Trigonal B4C2Sn from first principles

B4C2Sn was built from Al4C2Si (R3m; itself made from Al4C3 by substitution) by replacing Si by Sn, then replacing Al by B.

Quantum ESPRESSO relaxed the cell in rev-vdW-DF2, with GBRV 1.5 ultrasoft PBE pseudopotentials, cutoffs of 60 Ry for the orbitals and 480 Ry for the density, and Gaussian smearing of 0.1 eV.

Computing times, on virtual CPUs of a shared server
Method | k-points | One run
rev-vdW-DF2 (Quantum ESPRESSO) | 14×14×14 | 2.8 min on 8 CPUs
r2SCAN+rVV10 (VASP) | 14×14×14 | not given
One run is the wall time to compute the 7-atom cell from scratch, at fixed geometry with those k-points, plus any analysis of its bands, orbitals and charges, which differs between methods.

A machine-learned potential finds that this structure, once disturbed, distorts and gains at least 218 meV per atom. The density of states is a broadened average over interpolated bands, and can be 20% or more from the value at the Fermi level itself. The formation energy's elemental references include diamond-cubic C.

Formation energy (eV/atom): rev-vdW-DF2 gives 0.776
Volume per atom (Å³): rev-vdW-DF2 gives 9.43
Density of states at E_F (states/eV per atom): rev-vdW-DF2 gives 0.16

It has no band gap in rev-vdW-DF2, and the states at the Fermi level are mainly B p, B s and Sn p.

In rev-vdW-DF2 it is unstable against its elements.

data_B4C2Sn
_symmetry_space_group_name_H-M 'R3m'
_symmetry_Int_Tables_number 160
_cell_length_a 2.781
_cell_length_b 2.781
_cell_length_c 29.557
_cell_angle_alpha 90
_cell_angle_beta 90
_cell_angle_gamma 120
loop_
_atom_site_label
_atom_site_fract_x
_atom_site_fract_y
_atom_site_fract_z
C1 0 0 0.7646
C2 0 0 0.0173
B1 0 0 0.8166
B2 0 0 0.1194
B3 0 0 0.7114
B4 0 0 0.3265
Sn1 0 0 0.2442